Monoclinic LuScO3 from first principles

LuScO3 was derived from LaScO3 (P2/m; itself made from La2O3 by substitution) by replacing La by Lu.

The geometry is from PBE (VASP, 520 eV cutoff) under symmetry constraints. Single-point runs followed with r2SCAN (VASP). Values from the machine-learned potential SevenNet-0 follow a separate relaxation.

Computing times, on virtual CPUs of a shared server
Method | k-points | One run
PBE (VASP) | 5×7×4 | 3.7 min on 2 CPUs
r2SCAN (VASP) | 5×7×4 | 8.7 min on 2 CPUs
SevenNet-0 | n/a | under 1 s on 1 CPU
One run is the wall time to compute the 10-atom cell from scratch, at fixed geometry with those k-points, plus any analysis of its bands, orbitals and charges, which differs between methods.

PBE (VASP): With the Lu_3 pseudopotential, Lu's bonds to O and F come out up to about 1% shorter than in all-electron runs with the same functional, and volumes up to 4% smaller. In PBE, the conduction edge lies off the points of symmetry and was only roughly located, which at times puts the electron mass 10% or more off.

The crystal is monoclinic (P2/m). Its primitive cell in JSON:
{"lattice_angstrom": [[5.7203, 0.0, -0.0559], [0.0, 3.5244, 0.0], [-0.0711, 0.0, 5.9669]], "species": ["O", "O", "O", "O", "O", "O", "Sc", "Sc", "Lu", "Lu"], "fractional": [[0.6451, 0.5, 0.8398], [0.3518, 0.0, 0.6741], [0.0, 0.0, 0.0], [0.6482, 0.0, 0.3259], [0.3549, 0.5, 0.1602], [0.0, 0.5, 0.5], [0.2631, 0.5, 0.8297], [0.7369, 0.5, 0.1703], [0.761, 0.0, 0.6752], [0.239, 0.0, 0.3248]]}

At 0 K, SevenNet-0 finds almost no stiffness against one strain.

Property | Method and value
Band gap (eV) | PBE gives 3.69, r2SCAN gives 4.17
Formation energy (eV/atom) | PBE gives −3.522, SevenNet-0 gives −3.549
Volume per atom (Å³) | PBE gives 12.03, SevenNet-0 gives 12.02
Harmonic-mean electron mass (m_e) | PBE gives 1.021
Harmonic-mean hole mass (m_e) | PBE gives 0.82

In PBE the gap is indirect; the valence edge is mainly O p; the conduction edge is mainly Sc d.